Computed properties of HfIr (Fm-3m)

HfIr was built from TiIr (Pm-3m) by replacing Ti by Hf, then relaxing it anew from the CuPt type structure.

We optimised the atoms and lattice with plane-wave r2SCAN in VASP, keeping the symmetry. We then ran the hybrid HSE06 (VASP) and RPA@r2SCAN (VASP) on the result. For comparison we relaxed it with PBEsol (VASP).

Computing times, on virtual CPUs of a shared Intel Xeon server
Method | k-points | One run
r2SCAN (VASP) | 14×14×14 | not given
r2SCAN (GPAW) | 14×14×14 | 2.8 min on 2 CPUs
PBEsol (VASP) | 14×14×14 | not given
rSCAN (GPAW) | 14×14×14 | 2.1 min on 2 CPUs
MS-PBEl (VASP) | 14×14×14 | not given
HSE06 (VASP) | 14×14×14 | not given
RPA@r2SCAN (VASP) | n/a | not given
One run is the wall time to compute the 2-atom cell from scratch, at fixed geometry with those k-points, plus any analysis of its bands, orbitals and charges, which differs between methods. HSE06 (VASP) takes its exact exchange from every second k-point along each axis. The RPA's time for a cell covers about twenty starts of its program, on the primitive cell and several k-meshes, which count as one run.

The cell relaxed into a higher symmetry, space group 225. The cell's proportions changed by 100% as it relaxed. A machine-learned potential finds that this structure, once disturbed, distorts and gains at least 373 meV per atom. The RPA's numerical error is about 5 meV per atom in a crystal with a clear gap and 15 in one without, or at times three times that, so it doesn't resolve smaller differences. HSE06 tends to make a metal's bands too wide and its moments too large, so a GGA is often nearer to measurement. The density of states is a broadened average over interpolated bands, and can be 20% or more from the value at the Fermi level itself.

The crystal is cubic, Fm-3m (No. 225), with a = 5.354 Å. Its sites are Hf 4a (0, 0, 0); Ir 4b (0, 0, 1/2).

At 0 K, PBEsol finds no imaginary vibration at the zone centre, though the machine-learned potential MACE-MPA-0 finds it unstable, with imaginary vibration in a supercell of 16 atoms (down to 89i cm⁻¹). In r2SCAN another structure, of space group Pmma, lies 384 meV/atom lower. In RPA@r2SCAN (VASP), at the r2SCAN geometry, another structure, of space group Pm-3m, lies 399 meV/atom lower. Between two structures, the frozen 4f shell of Hf can add up to 5 meV per atom for each 1% by which their volumes differ.

Formation energy (eV/atom): r2SCAN gives −0.643, PBEsol gives −0.506, RPA@r2SCAN gives −0.480
Volume per atom (Å³): r2SCAN gives 19.19, PBEsol gives 18.90
Bulk modulus (GPa): PBEsol gives 183
Density of states at E_F (states/eV per atom): r2SCAN gives 0.42, HSE06 gives 0.38, PBEsol gives 0.44
Shear modulus (GPa): PBEsol gives 37
Highest phonon at Γ (cm⁻¹): PBEsol gives 141

It has no band gap in r2SCAN, and the states at the Fermi level are mainly Ir d and Hf d. It has none in HSE06 either.